Relaxed structures: Si3C2Ge

Films of Si3C2Ge with (100) faces were cut to different thicknesses. Each has the bulk's composition, and bare surfaces. Indices refer to the conventional cell of the ordered crystal (I-4m2). The in-plane lattice was held at the bulk's, and all atoms relaxed.

The (100) surface of Si3C2Ge (I-4m2), 8.1 Å film, relaxed in PBEsol (VASP):
30
Lattice="3.2554 0 0 0 14.8424 0 0 0 19.5107" pbc="T T F"
Ge 1.628 7.323 5.745
C 1.628 2.841 6.58
Si 0 13.038 6.576
C 1.628 12.239 6.659
Si 0 3.571 6.859
Si 0 8.427 7.153
Si 1.628 6.007 7.858
Ge 0 0.059 8.011
Si 1.628 1.846 8.134
C 0 4.973 8.113
C 0 10.047 8.145
Si 1.628 11.097 8.091
C 1.628 2.854 9.755
Si 0 3.944 9.755
Ge 1.628 7.394 9.755
Si 0 9.099 9.755
C 1.628 12.111 9.755
Si 0 13.165 9.755
Si 1.628 1.846 11.377
C 0 4.973 11.397
C 0 10.047 11.366
Si 1.628 11.097 11.42
Ge 0 0.059 11.5
Si 1.628 6.007 11.653
Si 0 8.427 12.358
Si 0 3.571 12.652
C 1.628 2.841 12.931
C 1.628 12.239 12.852
Si 0 13.038 12.934
Ge 1.628 7.323 13.766

The (100) surface of Si3C2Ge (I-4m2), 9.8 Å film, relaxed in PBEsol (VASP):
36
Lattice="3.2554 0 0 0 14.8424 0 0 0 21.1384" pbc="T T F"
Ge 1.628 7.404 5.801
C 1.628 2.987 6.472
Si 0 12.868 6.637
C 1.628 12.056 6.741
Si 0 3.699 6.801
Si 0 8.374 7.264
Ge 0 0.092 7.749
Si 1.628 1.859 7.93
Si 1.628 6.105 7.918
C 0 5.033 8.136
Si 1.628 10.954 8.219
C 0 9.925 8.36
Si 0 13.184 9.532
C 1.628 2.806 9.604
Si 0 3.884 9.674
C 1.628 12.157 9.744
Ge 1.628 7.402 9.916
Si 0 9.082 10.055
Si 1.628 1.661 11.084
Ge 0 14.824 11.223
C 0 4.736 11.394
C 0 10.227 11.535
Si 1.628 11.305 11.464
Si 1.628 5.763 11.606
C 1.628 2.504 12.779
Si 0 3.533 12.919
C 1.628 12.454 13.002
Si 0 9.281 13.208
Si 0 13.526 13.22
Ge 1.628 7.513 13.389
Si 1.628 0.953 13.875
Si 1.628 11.12 14.337
C 0 4.635 14.397
Si 1.628 5.446 14.502
C 0 10.409 14.666
Ge 0 14.825 15.338
